Relaxed structures: TaCu5

In TaCu5, every Cu atom was replaced by Al, Ru or Au. Each began in the structure of TaCu5, and the atoms and the lattice relaxed within its symmetry.

TaCu5 (P4/mmm), relaxed in WC (GPAW):
{"group": "P4/mmm", "cell": {"a": 2.718, "c": 10.246}, "sites": [["Cu", "1d", 0.5, 0.5, 0.5], ["Cu", "2g", 0, 0, 0.3458], ["Cu", "2h", 0.5, 0.5, 0.1907], ["Ta", "1a", 0, 0, 0]]}

TaCu5 (P4/mmm), relaxed in r2SCAN+SOC (our DFT code):
{"group": "P4/mmm", "cell": {"a": 2.731, "c": 10.129}, "sites": [["Cu", "1d", 0.5, 0.5, 0.5], ["Cu", "2g", 0, 0, 0.3469], ["Cu", "2h", 0.5, 0.5, 0.1925], ["Ta", "1a", 0, 0, 0]]}

TaCu5 (P4/mmm), relaxed in rMS-RPBEl (VASP):
{"group": "P4/mmm", "cell": {"a": 2.706, "c": 10.298}, "sites": [["Cu", "1d", 0.5, 0.5, 0.5], ["Cu", "2g", 0, 0, 0.3461], ["Cu", "2h", 0.5, 0.5, 0.1913], ["Ta", "1a", 0, 0, 0]]}

TaCu5 (P4/mmm), relaxed in HSE06 (our DFT code):
{"group": "P4/mmm", "cell": {"a": 2.736, "c": 10.466}, "sites": [["Cu", "1d", 0.5, 0.5, 0.5], ["Cu", "2g", 0, 0, 0.344], ["Cu", "2h", 0.5, 0.5, 0.1887], ["Ta", "1a", 0, 0, 0]]}

TaCu5 (P4/mmm), relaxed in HSEsol+SOC (our DFT code):
{"group": "P4/mmm", "cell": {"a": 2.712, "c": 10.253}, "sites": [["Cu", "1d", 0.5, 0.5, 0.5], ["Cu", "2g", 0, 0, 0.3451], ["Cu", "2h", 0.5, 0.5, 0.1905], ["Ta", "1a", 0, 0, 0]]}

TaAl5 (P4/mmm), relaxed in r2SCAN (our DFT code):
{"group": "P4/mmm", "cell": {"a": 2.823, "c": 12.164}, "sites": [["Al", "1d", 0.5, 0.5, 0.5], ["Al", "2g", 0, 0, 0.3369], ["Al", "2h", 0.5, 0.5, 0.1694], ["Ta", "1a", 0, 0, 0]]}

TaAl5 (P4/mmm), relaxed in PBEsol (our DFT code):
{"group": "P4/mmm", "cell": {"a": 2.825, "c": 12.183}, "sites": [["Al", "1d", 0.5, 0.5, 0.5], ["Al", "2g", 0, 0, 0.3361], ["Al", "2h", 0.5, 0.5, 0.1678], ["Ta", "1a", 0, 0, 0]]}

TaAl5 (P4/mmm), relaxed in WC (GPAW):
{"group": "P4/mmm", "cell": {"a": 2.829, "c": 12.222}, "sites": [["Al", "1d", 0.5, 0.5, 0.5], ["Al", "2g", 0, 0, 0.336], ["Al", "2h", 0.5, 0.5, 0.1676], ["Ta", "1a", 0, 0, 0]]}

TaAl5 (P4/mmm), relaxed in r2SCAN+SOC (our DFT code):
{"group": "P4/mmm", "cell": {"a": 2.825, "c": 12.159}, "sites": [["Al", "1d", 0.5, 0.5, 0.5], ["Al", "2g", 0, 0, 0.3367], ["Al", "2h", 0.5, 0.5, 0.1691], ["Ta", "1a", 0, 0, 0]]}

TaAl5 (P4/mmm), relaxed in rMS-RPBEl (VASP):
{"group": "P4/mmm", "cell": {"a": 2.841, "c": 12.282}, "sites": [["Al", "1d", 0.5, 0.5, 0.5], ["Al", "2g", 0, 0, 0.336], ["Al", "2h", 0.5, 0.5, 0.1671], ["Ta", "1a", 0, 0, 0]]}

TaAl5 (P4/mmm), relaxed in HSE06 (our DFT code):
{"group": "P4/mmm", "cell": {"a": 2.808, "c": 12.533}, "sites": [["Al", "1d", 0.5, 0.5, 0.5], ["Al", "2g", 0, 0, 0.3338], ["Al", "2h", 0.5, 0.5, 0.1637], ["Ta", "1a", 0, 0, 0]]}

TaAl5 (P4/mmm), relaxed in HSEsol+SOC (our DFT code):
{"group": "P4/mmm", "cell": {"a": 2.796, "c": 12.443}, "sites": [["Al", "1d", 0.5, 0.5, 0.5], ["Al", "2g", 0, 0, 0.3333], ["Al", "2h", 0.5, 0.5, 0.1635], ["Ta", "1a", 0, 0, 0]]}

TaRu5 (P4/mmm), relaxed in r2SCAN (our DFT code):
{"group": "P4/mmm", "cell": {"a": 2.726, "c": 11.541}, "sites": [["Ru", "1d", 0.5, 0.5, 0.5], ["Ru", "2g", 0, 0, 0.3357], ["Ru", "2h", 0.5, 0.5, 0.1818], ["Ta", "1a", 0, 0, 0]]}

TaRu5 (P4/mmm), relaxed in PBEsol (our DFT code):
{"group": "P4/mmm", "cell": {"a": 2.71, "c": 11.507}, "sites": [["Ru", "1d", 0.5, 0.5, 0.5], ["Ru", "2g", 0, 0, 0.336], ["Ru", "2h", 0.5, 0.5, 0.1815], ["Ta", "1a", 0, 0, 0]]}

TaRu5 (P4/mmm), relaxed in WC (GPAW):
{"group": "P4/mmm", "cell": {"a": 2.716, "c": 11.522}, "sites": [["Ru", "1d", 0.5, 0.5, 0.5], ["Ru", "2g", 0, 0, 0.336], ["Ru", "2h", 0.5, 0.5, 0.1814], ["Ta", "1a", 0, 0, 0]]}

TaRu5 (P4/mmm), relaxed in r2SCAN+SOC (our DFT code):
{"group": "P4/mmm", "cell": {"a": 2.726, "c": 11.538}, "sites": [["Ru", "1d", 0.5, 0.5, 0.5], ["Ru", "2g", 0, 0, 0.3357], ["Ru", "2h", 0.5, 0.5, 0.1815], ["Ta", "1a", 0, 0, 0]]}

TaRu5 (P4/mmm), relaxed in rMS-RPBEl (VASP):
{"group": "P4/mmm", "cell": {"a": 2.721, "c": 11.551}, "sites": [["Ru", "1d", 0.5, 0.5, 0.5], ["Ru", "2g", 0, 0, 0.3359], ["Ru", "2h", 0.5, 0.5, 0.1815], ["Ta", "1a", 0, 0, 0]]}

TaRu5 (P4/mmm), relaxed in HSE06 (our DFT code):
{"group": "P4/mmm", "cell": {"a": 2.713, "c": 11.461}, "sites": [["Ru", "1d", 0.5, 0.5, 0.5], ["Ru", "2g", 0, 0, 0.3347], ["Ru", "2h", 0.5, 0.5, 0.1835], ["Ta", "1a", 0, 0, 0]]}

TaRu5 (P4/mmm), relaxed in HSEsol+SOC (our DFT code):
{"group": "P4/mmm", "cell": {"a": 2.697, "c": 11.385}, "sites": [["Ru", "1d", 0.5, 0.5, 0.5], ["Ru", "2g", 0, 0, 0.3349], ["Ru", "2h", 0.5, 0.5, 0.1832], ["Ta", "1a", 0, 0, 0]]}

TaAu5 (P4/mmm), relaxed in WC (GPAW):
{"group": "P4/mmm", "cell": {"a": 2.936, "c": 12.083}, "sites": [["Au", "1d", 0.5, 0.5, 0.5], ["Au", "2g", 0, 0, 0.3327], ["Au", "2h", 0.5, 0.5, 0.1611], ["Ta", "1a", 0, 0, 0]]}

TaAu5 (P4/mmm), relaxed in r2SCAN+SOC (our DFT code):
{"group": "P4/mmm", "cell": {"a": 2.935, "c": 12.073}, "sites": [["Au", "1d", 0.5, 0.5, 0.5], ["Au", "2g", 0, 0, 0.333], ["Au", "2h", 0.5, 0.5, 0.1615], ["Ta", "1a", 0, 0, 0]]}

TaAu5 (P4/mmm), relaxed in rMS-RPBEl (VASP):
{"group": "P4/mmm", "cell": {"a": 2.924, "c": 12.02}, "sites": [["Au", "1d", 0.5, 0.5, 0.5], ["Au", "2g", 0, 0, 0.3332], ["Au", "2h", 0.5, 0.5, 0.162], ["Ta", "1a", 0, 0, 0]]}

TaAu5 (P4/mmm), relaxed in HSE06 (our DFT code):
{"group": "P4/mmm", "cell": {"a": 2.956, "c": 11.998}, "sites": [["Au", "1d", 0.5, 0.5, 0.5], ["Au", "2g", 0, 0, 0.3323], ["Au", "2h", 0.5, 0.5, 0.1613], ["Ta", "1a", 0, 0, 0]]}

TaAu5 (P4/mmm), relaxed in HSEsol+SOC (our DFT code):
{"group": "P4/mmm", "cell": {"a": 2.92, "c": 11.835}, "sites": [["Au", "1d", 0.5, 0.5, 0.5], ["Au", "2g", 0, 0, 0.3331], ["Au", "2h", 0.5, 0.5, 0.1626], ["Ta", "1a", 0, 0, 0]]}

TaRu5 (P4/mmm), held on the lattice of TaCu5, relaxed in r2SCAN (our DFT code):
{"group": "P4/mmm", "cell": {"a": 2.729, "c": 10.147}, "sites": [["Ru", "1d", 0.5, 0.5, 0.5], ["Ru", "2g", 0, 0, 0.3366], ["Ru", "2h", 0.5, 0.5, 0.1775], ["Ta", "1a", 0, 0, 0]]}

TaRu5 (P4/mmm), held on the lattice of TaCu5, relaxed in PBEsol (our DFT code):
{"group": "P4/mmm", "cell": {"a": 2.705, "c": 10.191}, "sites": [["Ru", "1d", 0.5, 0.5, 0.5], ["Ru", "2g", 0, 0, 0.3366], ["Ru", "2h", 0.5, 0.5, 0.1776], ["Ta", "1a", 0, 0, 0]]}

TaRu5 (P4/mmm), held on the lattice of TaCu5, relaxed in WC (GPAW):
{"group": "P4/mmm", "cell": {"a": 2.718, "c": 10.247}, "sites": [["Ru", "1d", 0.5, 0.5, 0.5], ["Ru", "2g", 0, 0, 0.3365], ["Ru", "2h", 0.5, 0.5, 0.1779], ["Ta", "1a", 0, 0, 0]]}

TaRu5 (P4/mmm), held on the lattice of TaCu5, relaxed in r2SCAN+SOC (our DFT code):
{"group": "P4/mmm", "cell": {"a": 2.731, "c": 10.13}, "sites": [["Ru", "1d", 0.5, 0.5, 0.5], ["Ru", "2g", 0, 0, 0.3365], ["Ru", "2h", 0.5, 0.5, 0.1769], ["Ta", "1a", 0, 0, 0]]}

TaRu5 (P4/mmm), held on the lattice of TaCu5, relaxed in rMS-RPBEl (VASP):
{"group": "P4/mmm", "cell": {"a": 2.69, "c": 10.451}, "sites": [["Ru", "1d", 0.5, 0.5, 0.5], ["Ru", "2g", 0, 0, 0.3364], ["Ru", "2h", 0.5, 0.5, 0.1784], ["Ta", "1a", 0, 0, 0]]}

TaRu5 (P4/mmm), held on the lattice of TaCu5, relaxed in HSE06 (our DFT code):
{"group": "P4/mmm", "cell": {"a": 2.736, "c": 10.468}, "sites": [["Ru", "1d", 0.5, 0.5, 0.5], ["Ru", "2g", 0, 0, 0.3361], ["Ru", "2h", 0.5, 0.5, 0.1819], ["Ta", "1a", 0, 0, 0]]}

TaRu5 (P4/mmm), held on the lattice of TaCu5, relaxed in HSEsol+SOC (our DFT code):
{"group": "P4/mmm", "cell": {"a": 2.712, "c": 10.255}, "sites": [["Ru", "1d", 0.5, 0.5, 0.5], ["Ru", "2g", 0, 0, 0.3362], ["Ru", "2h", 0.5, 0.5, 0.1807], ["Ta", "1a", 0, 0, 0]]}
